Relaxed structures: V3O7

In V3O7, one O atom in 28 (site 1 of 3) was replaced by N or Cl. All runs used one cell of 40 atoms, in which the atoms and the lattice relaxed.

V3O7 (Pmmn), spin-polarized, relaxed in r2SCAN+D3(BJ):
{"group": "Pmmn", "origin": 2, "cell": {"a": 5.374, "b": 10.535, "c": 4.286}, "sites": [["O", "2a", 0.25, 0.25, 0.5126], ["O", "4e", 0.25, 0.5306, 0.4808], ["O", "8g", 0.0192, 0.1163, 0.0018], ["V", "2a", 0.25, 0.25, 0.8811], ["V", "4e", 0.25, 0.5226, 0.1147]]}

V3O7 (Pmmn), spin-polarized, relaxed in r2SCAN+rVV10:
{"group": "Pmmn", "origin": 2, "cell": {"a": 5.386, "b": 10.556, "c": 4.224}, "sites": [["O", "2a", 0.25, 0.25, 0.507], ["O", "4e", 0.25, 0.5296, 0.4858], ["O", "8g", 0.0194, 0.1163, 0.0009], ["V", "2a", 0.25, 0.25, 0.8817], ["V", "4e", 0.25, 0.5227, 0.1135]]}

N substituting for O (site 1 of 3) in V3O7 (Pmmn), 1 in 28, spin-polarized, relaxed in r2SCAN+D3(BJ):
{"group": "Amm2", "cell": {"a": 10.555, "b": 10.758, "c": 8.54}, "sites": [["N", "2a", 0, 0, 0.7538], ["O", "2a", 0, 0, 0.2705], ["O", "4c", 0.2785, 0, 0.2405], ["O", "4c", 0.2853, 0, 0.7396], ["O", "4e", 0.5, 0.2491, 0.743], ["O", "8f", 0.1337, 0.1149, 0.9989], ["O", "8f", 0.1352, 0.1166, 0.5034], ["O", "8f", 0.2201, 0.2491, 0.2585], ["O", "8f", 0.3657, 0.1345, 0.9992], ["O", "8f", 0.3672, 0.1349, 0.4968], ["V", "2a", 0, 0, 0.4553], ["V", "2a", 0, 0, 0.9364], ["V", "4c", 0.2711, 0, 0.0567], ["V", "4c", 0.2746, 0, 0.5563], ["V", "4e", 0.5, 0.2493, 0.058], ["V", "8f", 0.2276, 0.2496, 0.4422]]}

N substituting for O (site 1 of 3) in V3O7 (Pmmn), 1 in 28, spin-polarized, relaxed in rVV10:
{"group": "Amm2", "cell": {"a": 10.592, "b": 10.886, "c": 8.709}, "sites": [["N", "2a", 0, 0, 0.7527], ["O", "2a", 0, 0, 0.2761], ["O", "4c", 0.279, 0, 0.2408], ["O", "4c", 0.287, 0, 0.74], ["O", "4e", 0.5, 0.2491, 0.7394], ["O", "8f", 0.1332, 0.1157, 0.9987], ["O", "8f", 0.1334, 0.1177, 0.5047], ["O", "8f", 0.2204, 0.2487, 0.2584], ["O", "8f", 0.3696, 0.1339, 0.9988], ["O", "8f", 0.3706, 0.1343, 0.4964], ["V", "2a", 0, 0, 0.4595], ["V", "2a", 0, 0, 0.9347], ["V", "4c", 0.2709, 0, 0.058], ["V", "4c", 0.2741, 0, 0.5581], ["V", "4e", 0.5, 0.2493, 0.0561], ["V", "8f", 0.2287, 0.2496, 0.441]]}

N substituting for O (site 1 of 3) in V3O7 (Pmmn), 1 in 28, spin-polarized, relaxed in r2SCAN+rVV10:
{"group": "Amm2", "cell": {"a": 10.569, "b": 10.781, "c": 8.432}, "sites": [["N", "2a", 0, 0, 0.7509], ["O", "2a", 0, 0, 0.2679], ["O", "4c", 0.2774, 0, 0.2432], ["O", "4c", 0.2841, 0, 0.7415], ["O", "4e", 0.5, 0.2488, 0.7456], ["O", "8f", 0.1336, 0.1148, 0.9986], ["O", "8f", 0.1352, 0.1166, 0.5027], ["O", "8f", 0.2211, 0.2493, 0.2562], ["O", "8f", 0.3656, 0.1344, 0], ["O", "8f", 0.3672, 0.1351, 0.4971], ["V", "2a", 0, 0, 0.4554], ["V", "2a", 0, 0, 0.9362], ["V", "4c", 0.271, 0, 0.0567], ["V", "4c", 0.2747, 0, 0.5554], ["V", "4e", 0.5, 0.2493, 0.0579], ["V", "8f", 0.2276, 0.2496, 0.4426]]}

Cl substituting for O (site 1 of 3) in V3O7 (Pmmn), 1 in 28, spin-polarized, relaxed in r2SCAN+D3(BJ):
{"group": "Amm2", "cell": {"a": 10.603, "b": 10.715, "c": 8.805}, "sites": [["Cl", "2a", 0, 0, 0.7612], ["O", "2a", 0, 0, 0.2442], ["O", "4c", 0.2875, 0, 0.7238], ["O", "4c", 0.2924, 0, 0.2414], ["O", "4e", 0.5, 0.2464, 0.7342], ["O", "8f", 0.135, 0.1142, 0.4902], ["O", "8f", 0.1397, 0.1178, 0.0197], ["O", "8f", 0.2162, 0.2392, 0.7651], ["O", "8f", 0.3667, 0.1367, 0.4908], ["O", "8f", 0.3687, 0.1332, 0.9967], ["V", "2a", 0, 0, 0.015], ["V", "2a", 0, 0, 0.4302], ["V", "4c", 0.275, 0, 0.5467], ["V", "4c", 0.2781, 0, 0.0635], ["V", "4e", 0.5, 0.2499, 0.555], ["V", "8f", 0.2284, 0.2478, 0.9425]]}

Cl substituting for O (site 1 of 3) in V3O7 (Pmmn), 1 in 28, spin-polarized, relaxed in rVV10:
{"group": "Amm2", "cell": {"a": 10.593, "b": 10.862, "c": 8.999}, "sites": [["Cl", "2a", 0, 0, 0.7673], ["O", "2a", 0, 0, 0.2435], ["O", "4c", 0.2896, 0, 0.7215], ["O", "4c", 0.2948, 0, 0.2437], ["O", "4e", 0.5, 0.2451, 0.7293], ["O", "8f", 0.1325, 0.1138, 0.4901], ["O", "8f", 0.1371, 0.118, 0.0235], ["O", "8f", 0.2128, 0.2377, 0.7658], ["O", "8f", 0.37, 0.1372, 0.4884], ["O", "8f", 0.371, 0.1324, 0.9973], ["V", "2a", 0, 0, 0.0152], ["V", "2a", 0, 0, 0.4277], ["V", "4c", 0.2754, 0, 0.5459], ["V", "4c", 0.2776, 0, 0.0676], ["V", "4e", 0.5, 0.2496, 0.0522], ["V", "8f", 0.2276, 0.2477, 0.9414]]}

Cl substituting for O (site 1 of 3) in V3O7 (Pmmn), 1 in 28, spin-polarized, relaxed in r2SCAN+rVV10:
{"group": "Amm2", "cell": {"a": 10.612, "b": 10.725, "c": 8.74}, "sites": [["Cl", "2a", 0, 0, 0.7588], ["O", "2a", 0, 0, 0.2439], ["O", "4c", 0.2871, 0, 0.7251], ["O", "4c", 0.2909, 0, 0.2431], ["O", "4e", 0.5, 0.2462, 0.7362], ["O", "8f", 0.1354, 0.1142, 0.4899], ["O", "8f", 0.1396, 0.1177, 0.0188], ["O", "8f", 0.2173, 0.2394, 0.7634], ["O", "8f", 0.3669, 0.1368, 0.491], ["O", "8f", 0.3686, 0.1331, 0.9973], ["V", "2a", 0, 0, 0.0149], ["V", "2a", 0, 0, 0.4315], ["V", "4c", 0.2753, 0, 0.5464], ["V", "4c", 0.2779, 0, 0.0636], ["V", "4e", 0.5, 0.25, 0.0556], ["V", "8f", 0.2286, 0.2478, 0.9423]]}
